Zr2Cd3Sn3 (C2/m)

Zr2Cd3Sn3 was derived from Zr2Cd3Ge3 (C2/m; itself made from ZrGa3 by substitution) by replacing Ge by Sn.

The geometry is from PBEsol (GPAW, 550 eV cutoff) under symmetry constraints.

Computing times, on virtual CPUs of a shared server
Method | k-points | One run
PBEsol (GPAW) | 10×10×5 | 4.4 min on 8 CPUs
MS2 (VASP) | 10×10×5 | not given
One run is the wall time to compute the 8-atom cell from scratch, at fixed geometry with those k-points, plus any analysis of its bands, orbitals and charges, which differs between methods.

The density of states is a broadened average over interpolated bands, and can be 20% or more from the value at the Fermi level itself.

data_Zr2Cd3Sn3
_symmetry_space_group_name_H-M 'C2/m'
_symmetry_Int_Tables_number 12
_cell_length_a 10.578
_cell_length_b 4.173
_cell_length_c 8.39
_cell_angle_alpha 90
_cell_angle_beta 113.26
_cell_angle_gamma 90
loop_
_atom_site_label
_atom_site_fract_x
_atom_site_fract_y
_atom_site_fract_z
Sn1 0 0.5 0.5
Sn2 0.2431 0 0.1309
Zr1 0.0089 0 0.7492
Cd1 0.2574 0 0.6216
Cd2 0 0.5 0

Formation energy (eV/atom): PBEsol gives −0.295
Volume per atom (Å³): PBEsol gives 21.26
Density of states at E_F (states/eV per atom): PBEsol gives 0.40

It has no band gap in PBEsol, and the states at the Fermi level are mainly Zr d. Local-orbital PBE in the program CP2K disagrees on the volume per atom, giving 22.91 Å³. The machine-learned potential SevenNet-0 has no result, as it relaxes the crystal to another structure.